Relaxed structures: ZrPdNiSn

Films of ZrPdNiSn with (110) faces were cut to different thicknesses. Each has the bulk's composition, and bare surfaces. The in-plane lattice was held at the bulk's, and all atoms relaxed.

ZrPdNiSn (F-43m), relaxed in PBEsol:
{"group": "F-43m", "cell": {"a": 6.404}, "sites": [["Ni", "4c", 0.25, 0.25, 0.25], ["Pd", "4d", 0.25, 0.25, 0.75], ["Sn", "4b", 0, 0, 0.5], ["Zr", "4a", 0, 0, 0]]}

The (110) surface of ZrPdNiSn (F-43m), 4.5 Å film, relaxed in r2SCAN:
8
Lattice="6.4456 0 0 0 4.5578 0 0 0 15.2644" pbc="T T F"
Sn 6.375 2.279 6.363
Pd 1.681 0 6.524
Zr 3.296 2.279 6.584
Ni 4.762 0 6.868
Ni 1.539 2.279 8.396
Zr 0.073 0 8.68
Pd 4.904 2.279 8.74
Sn 3.153 0 8.901

The (110) surface of ZrPdNiSn (F-43m), 4.5 Å film, relaxed in PBEsol:
8
Lattice="6.4043 0 0 0 4.5286 0 0 0 15.2644" pbc="T T F"
Sn 6.341 2.264 6.358
Pd 1.666 0 6.542
Zr 3.272 2.264 6.589
Ni 4.732 0 6.86
Ni 1.53 2.264 8.404
Zr 0.07 0 8.675
Pd 4.868 2.264 8.722
Sn 3.139 0 8.907

The (110) surface of ZrPdNiSn (F-43m), 6.8 Å film, relaxed in r2SCAN:
12
Lattice="6.4456 0 0 0 4.5578 0 0 0 17.5288" pbc="T T F"
Sn 6.398 2.279 6.429
Pd 1.67 0 6.501
Zr 3.224 2.279 6.515
Ni 4.793 0 6.72
Zr 0.038 0 8.764
Sn 3.187 0 8.764
Ni 1.722 2.279 8.764
Pd 4.779 2.279 8.764
Ni 4.793 0 10.809
Pd 1.67 0 11.028
Zr 3.224 2.279 11.013
Sn 6.398 2.279 11.1

The (110) surface of ZrPdNiSn (F-43m), 6.8 Å film, relaxed in PBEsol:
12
Lattice="6.4043 0 0 0 4.5286 0 0 0 17.5288" pbc="T T F"
Sn 6.363 2.264 6.439
Pd 1.647 0 6.515
Zr 3.202 2.264 6.535
Ni 4.769 0 6.722
Zr 0.038 0 8.764
Sn 3.168 0 8.764
Ni 1.699 2.264 8.764
Pd 4.76 2.264 8.764
Ni 4.769 0 10.807
Pd 1.647 0 11.014
Zr 3.202 2.264 10.994
Sn 6.363 2.264 11.09

The (110) surface of ZrPdNiSn (F-43m), 9.1 Å film, relaxed in r2SCAN:
16
Lattice="6.4456 0 0 0 4.5578 0 0 0 19.7931" pbc="T T F"
Zr 3.246 2.279 6.418
Sn 6.414 2.279 6.358
Pd 1.706 0 6.598
Ni 4.739 0 6.793
Ni 1.698 2.279 8.534
Pd 4.77 2.279 8.643
Zr 0.011 0 8.758
Sn 3.199 0 8.881
Sn 6.422 2.279 10.913
Zr 3.234 2.279 11.035
Pd 1.547 0 11.15
Ni 4.921 0 11.26
Ni 1.516 2.279 13
Pd 4.929 2.279 13.196
Zr 0.024 0 13.375
Sn 3.191 0 13.435

The (110) surface of ZrPdNiSn (F-43m), 9.1 Å film, relaxed in PBEsol:
16
Lattice="6.4043 0 0 0 4.5286 0 0 0 19.7931" pbc="T T F"
Zr 3.227 2.264 6.425
Sn 6.378 2.264 6.374
Pd 1.691 0 6.629
Ni 4.705 0 6.811
Ni 1.695 2.264 8.532
Pd 4.732 2.264 8.635
Zr 0.01 0 8.771
Sn 3.179 0 8.907
Sn 6.381 2.264 10.887
Zr 3.212 2.264 11.022
Pd 1.53 0 11.158
Ni 4.898 0 11.261
Ni 1.503 2.264 12.982
Pd 4.893 2.264 13.164
Zr 0.025 0 13.368
Sn 3.176 0 13.419
